Relaxed structures: Ti3InN

In Ti3InN, one In atom in 8 was replaced by Zn, Ge or Sn. All runs used one cell of 40 atoms, in which the atoms and the lattice relaxed.

Ti3InN (Pm-3m), relaxed in r2SCAN (our DFT code):
{"group": "Pm-3m", "cell": {"a": 4.181}, "sites": [["In", "1a", 0, 0, 0], ["N", "1b", 0.5, 0.5, 0.5], ["Ti", "3c", 0, 0.5, 0.5]]}

Ti3InN (Pm-3m), relaxed in SG4 (VASP):
{"group": "Pm-3m", "cell": {"a": 4.152}, "sites": [["In", "1a", 0, 0, 0], ["N", "1b", 0.5, 0.5, 0.5], ["Ti", "3c", 0, 0.5, 0.5]]}

Ti3InN (Pm-3m), relaxed in r2SCAN+rVV10 (our DFT code):
{"group": "Pm-3m", "cell": {"a": 4.17}, "sites": [["In", "1a", 0, 0, 0], ["N", "1b", 0.5, 0.5, 0.5], ["Ti", "3c", 0, 0.5, 0.5]]}

Zn substituting for In in Ti3InN (Pm-3m), 1 in 8, relaxed in r2SCAN (our DFT code):
{"group": "Pm-3m", "cell": {"a": 8.339}, "sites": [["In", "1b", 0.5, 0.5, 0.5], ["In", "3c", 0, 0.5, 0.5], ["In", "3d", 0, 0, 0.5], ["N", "8g", 0.2496, 0.2496, 0.2496], ["Ti", "12i", 0, 0.2459, 0.2459], ["Ti", "12j", 0.2488, 0.2488, 0.5], ["Zn", "1a", 0, 0, 0]]}

Zn substituting for In in Ti3InN (Pm-3m), 1 in 8, relaxed in PBEsol (our DFT code):
{"group": "Pm-3m", "cell": {"a": 8.275}, "sites": [["In", "1b", 0.5, 0.5, 0.5], ["In", "3c", 0, 0.5, 0.5], ["In", "3d", 0, 0, 0.5], ["N", "8g", 0.2496, 0.2496, 0.2496], ["Ti", "12i", 0, 0.2463, 0.2463], ["Ti", "12j", 0.2488, 0.2488, 0.5], ["Zn", "1a", 0, 0, 0]]}

Zn substituting for In in Ti3InN (Pm-3m), 1 in 8, relaxed in r2SCAN+rVV10 (our DFT code):
{"group": "Pm-3m", "cell": {"a": 8.317}, "sites": [["In", "1b", 0.5, 0.5, 0.5], ["In", "3c", 0, 0.5, 0.5], ["In", "3d", 0, 0, 0.5], ["N", "8g", 0.2496, 0.2496, 0.2496], ["Ti", "12i", 0, 0.2459, 0.2459], ["Ti", "12j", 0.2486, 0.2486, 0.5], ["Zn", "1a", 0, 0, 0]]}

Ge substituting for In in Ti3InN (Pm-3m), 1 in 8, relaxed in r2SCAN (our DFT code):
{"group": "Pm-3m", "cell": {"a": 8.338}, "sites": [["Ge", "1a", 0, 0, 0], ["In", "1b", 0.5, 0.5, 0.5], ["In", "3c", 0, 0.5, 0.5], ["In", "3d", 0, 0, 0.5], ["N", "8g", 0.2528, 0.2528, 0.2528], ["Ti", "12i", 0, 0.2392, 0.2392], ["Ti", "12j", 0.2458, 0.2458, 0.5]]}

Ge substituting for In in Ti3InN (Pm-3m), 1 in 8, relaxed in PBEsol (our DFT code):
{"group": "Pm-3m", "cell": {"a": 8.275}, "sites": [["Ge", "1a", 0, 0, 0], ["In", "1b", 0.5, 0.5, 0.5], ["In", "3c", 0, 0.5, 0.5], ["In", "3d", 0, 0, 0.5], ["N", "8g", 0.252, 0.252, 0.252], ["Ti", "12i", 0, 0.2405, 0.2405], ["Ti", "12j", 0.2464, 0.2464, 0.5]]}

Ge substituting for In in Ti3InN (Pm-3m), 1 in 8, relaxed in SG4 (VASP):
{"group": "Pm-3m", "cell": {"a": 8.282}, "sites": [["Ge", "1a", 0, 0, 0], ["In", "1b", 0.5, 0.5, 0.5], ["In", "3c", 0, 0.5, 0.5], ["In", "3d", 0, 0, 0.5], ["N", "8g", 0.252, 0.252, 0.252], ["Ti", "12i", 0, 0.2407, 0.2407], ["Ti", "12j", 0.2465, 0.2465, 0.5]]}

Ge substituting for In in Ti3InN (Pm-3m), 1 in 8, relaxed in r2SCAN+rVV10 (our DFT code):
{"group": "Pm-3m", "cell": {"a": 8.317}, "sites": [["Ge", "1a", 0, 0, 0], ["In", "1b", 0.5, 0.5, 0.5], ["In", "3c", 0, 0.5, 0.5], ["In", "3d", 0, 0, 0.5], ["N", "8g", 0.2527, 0.2527, 0.2527], ["Ti", "12i", 0, 0.2395, 0.2395], ["Ti", "12j", 0.246, 0.246, 0.5]]}

Sn substituting for In in Ti3InN (Pm-3m), 1 in 8, spin-polarized, relaxed in r2SCAN (our DFT code) (doubtful):
{"group": "Pm-3m", "cell": {"a": 8.382}, "sites": [["In", "1b", 0.5, 0.5, 0.5], ["In", "3c", 0, 0.5, 0.5], ["In", "3d", 0, 0, 0.5], ["N", "8g", 0.2513, 0.2513, 0.2513], ["Sn", "1a", 0, 0, 0], ["Ti", "12i", 0, 0.2469, 0.2469], ["Ti", "12j", 0.25, 0.25, 0.5]]}

Sn substituting for In in Ti3InN (Pm-3m), 1 in 8, spin-polarized, relaxed in PBEsol (our DFT code):
{"group": "Pm-3m", "cell": {"a": 8.299}, "sites": [["In", "1b", 0.5, 0.5, 0.5], ["In", "3c", 0, 0.5, 0.5], ["In", "3d", 0, 0, 0.5], ["N", "8g", 0.2509, 0.2509, 0.2509], ["Sn", "1a", 0, 0, 0], ["Ti", "12i", 0, 0.2485, 0.2485], ["Ti", "12j", 0.2489, 0.2489, 0.5]]}

Sn substituting for In in Ti3InN (Pm-3m), 1 in 8, spin-polarized, relaxed in r2SCAN+rVV10 (our DFT code) (doubtful: the cells may be in different spin or electronic states, so their differences needn't come from the stated change):
{"group": "Pm-3m", "cell": {"a": 8.358}, "sites": [["In", "1b", 0.5, 0.5, 0.5], ["In", "3c", 0, 0.5, 0.5], ["In", "3d", 0, 0, 0.5], ["N", "8g", 0.2512, 0.2512, 0.2512], ["Sn", "1a", 0, 0, 0], ["Ti", "12i", 0, 0.2471, 0.2471], ["Ti", "12j", 0.2499, 0.2499, 0.5]]}
